Relaxed structures: In3Ga5Sb8

One point defect at a time was put into In3Ga5Sb8: Ga vacancy (site 3 of 5); Sb vacancy (site 6 of 8). The perfect cell has 32 atoms. Its lattice was held, and the atoms relaxed.

A neutral Ga vacancy (site 3 of 5) in In3Ga5Sb8 (Pm), 32-atom cell, relaxed in PBE:
31
Lattice="0 9.0188 0 -1.3699 4.5094 -7.6981 -13.5838 0 7.6879" pbc="T T T"
In -4.816 6.766 -5.738
In -4.816 11.272 -5.738
Sb -3.348 6.767 -3.287
Sb -3.348 11.271 -3.287
Ga -4.166 4.509 -1.96
In -11.411 6.64 -1.928
Ga -4.146 9.019 -1.943
In -11.411 11.397 -1.928
Sb -6.882 4.509 -1.477
Sb -6.847 9.019 -1.439
In -14.899 4.509 0.016
Ga -7.566 6.748 -0.001
Ga -7.566 11.289 -0.001
In -14.877 9.019 0.131
Sb -2.786 4.509 0.372
Sb -2.778 9.019 0.385
Sb -10.181 6.898 0.694
Sb -10.181 11.139 0.694
Ga -10.778 4.509 1.88
Sb -6.252 2.252 2.414
Sb -6.252 6.766 2.414
Sb -13.49 4.509 2.521
Sb -13.277 9.019 2.51
Ga -6.816 4.509 3.841
Ga -14.242 6.826 3.813
Sb -9.645 9.019 3.808
Ga -6.932 9.019 3.829
Ga -14.242 11.212 3.813
Sb -9.468 4.509 4.26
Sb -12.878 2.282 6.149
Sb -12.878 6.736 6.149

A neutral Sb vacancy (site 6 of 8) in In3Ga5Sb8 (Pm), 32-atom cell, spin-polarized, relaxed in PBE:
31
Lattice="0 9.0188 0 -1.3699 4.5094 -7.6981 -13.5838 0 7.6879" pbc="T T T"
Ga -0.676 2.255 -3.77
Sb -3.389 6.764 -3.322
Sb -3.385 11.273 -3.342
Ga -4.14 4.506 -1.994
Ga -4.14 9.023 -1.994
Sb -6.866 4.539 -1.608
Sb -6.866 8.989 -1.608
In -10.77 11.273 -1.275
Ga -7.788 11.273 -0.316
Ga -7.44 6.764 -0.094
In -14.931 9.119 -0.017
In -14.931 13.427 -0.017
Sb -2.806 4.526 0.339
Sb -2.806 9.002 0.339
Sb -10.146 6.764 0.458
In -3.485 2.255 1.875
In -3.485 6.764 1.906
Sb -6.372 2.255 2.131
Ga -10.955 4.897 2.219
Ga -10.955 8.631 2.219
Sb -6.274 6.764 2.363
Sb -13.601 4.525 2.544
Sb -13.601 9.003 2.544
Ga -6.825 4.43 3.68
Ga -6.825 9.098 3.68
Ga -14.196 6.764 4.021
Sb -9.411 4.629 4.354
Sb -9.411 8.899 4.354
In -10.222 2.255 5.649
Sb -12.969 2.255 6.239
Sb -12.507 6.764 6.189
